Relaxed structures: GaInAsSb

One point defect at a time was put into GaInAsSb: As vacancy; Cu interstitial. The perfect cell has 36 atoms. Its lattice was held, and the atoms relaxed.

A neutral As vacancy in GaInAsSb (P3m1), 36-atom cell, relaxed in LDA (VASP):
{"group": "R3m", "cell": {"a": 12.784, "c": 21.084}, "sites": [["As", "3a", 0, 0, 0.341], ["As", "3a", 0, 0, 0.6766], ["As", "18c", 0.0026, 0.3355, 0.6757], ["Ga", "3a", 0, 0, 0.2253], ["Ga", "3a", 0, 0, 0.5606], ["Ga", "3a", 0, 0, 0.9241], ["Ga", "18c", 0, 0.331, 0.2258], ["In", "9b", 0.1944, 0.0972, 0.0414], ["In", "9b", 0.2197, 0.1098, 0.722], ["In", "9b", 0.2219, 0.111, 0.3835], ["Sb", "9b", 0.2135, 0.1067, 0.8576], ["Sb", "9b", 0.2192, 0.1096, 0.1783], ["Sb", "9b", 0.221, 0.1105, 0.5167]]}

A neutral Cu interstitial in GaInAsSb (P3m1), 36-atom cell, relaxed in LDA (VASP):
{"group": "R3m", "cell": {"a": 12.784, "c": 21.084}, "sites": [["As", "9b", 0.2209, 0.1104, 0.4508], ["As", "9b", 0.2221, 0.111, 0.7863], ["As", "9b", 0.2222, 0.4443, 0.7842], ["Cu", "3a", 0, 0, 0.3235], ["Ga", "9b", 0.2173, 0.1087, 0.6711], ["Ga", "9b", 0.221, 0.4419, 0.0018], ["Ga", "9b", 0.2219, 0.4438, 0.6684], ["In", "9b", 0.1104, 0.5552, 0.4933], ["In", "9b", 0.1107, 0.2215, 0.4932], ["In", "9b", 0.1109, 0.5554, 0.8247], ["Sb", "9b", 0.1047, 0.5524, 0.9575], ["Sb", "9b", 0.1104, 0.2208, 0.9591], ["Sb", "9b", 0.1109, 0.2218, 0.6261]]}
